Relaxed structures: NaSbF6

In NaSbF6, every Na atom was replaced by Li or K. Each began in the structure of NaSbF6, and the atoms and the lattice relaxed within its symmetry.

NaSbF6 (Fm-3m), relaxed in WC (Quantum ESPRESSO):
{"group": "Fm-3m", "cell": {"a": 8.462}, "sites": [["F", "24e", 0, 0, 0.2257], ["Na", "4b", 0, 0, 0.5], ["Sb", "4a", 0, 0, 0]]}

NaSbF6 (Fm-3m), relaxed in r2SCAN+SOC (VASP):
{"group": "Fm-3m", "cell": {"a": 8.264}, "sites": [["F", "24e", 0, 0, 0.2289], ["Na", "4b", 0, 0, 0.5], ["Sb", "4a", 0, 0, 0]]}

LiSbF6 (Fm-3m), unstable to distortion according to a learned potential, relaxed in WC (Quantum ESPRESSO):
{"group": "Fm-3m", "cell": {"a": 7.915}, "sites": [["F", "24e", 0, 0, 0.2412], ["Li", "4b", 0, 0, 0.5], ["Sb", "4a", 0, 0, 0]]}

KSbF6 (Fm-3m), relaxed in WC (Quantum ESPRESSO):
{"group": "Fm-3m", "cell": {"a": 9.118}, "sites": [["F", "24e", 0, 0, 0.2098], ["K", "4b", 0, 0, 0.5], ["Sb", "4a", 0, 0, 0]]}

KSbF6 (Fm-3m), relaxed in r2SCAN+SOC (VASP):
{"group": "Fm-3m", "cell": {"a": 9.007}, "sites": [["F", "24e", 0, 0, 0.2102], ["K", "4b", 0, 0, 0.5], ["Sb", "4a", 0, 0, 0]]}

KSbF6 (Fm-3m), relaxed in LDA (CP2K):
{"group": "Fm-3m", "cell": {"a": 8.89}, "sites": [["F", "24e", 0, 0, 0.2151], ["K", "4b", 0, 0, 0.5], ["Sb", "4a", 0, 0, 0]]}
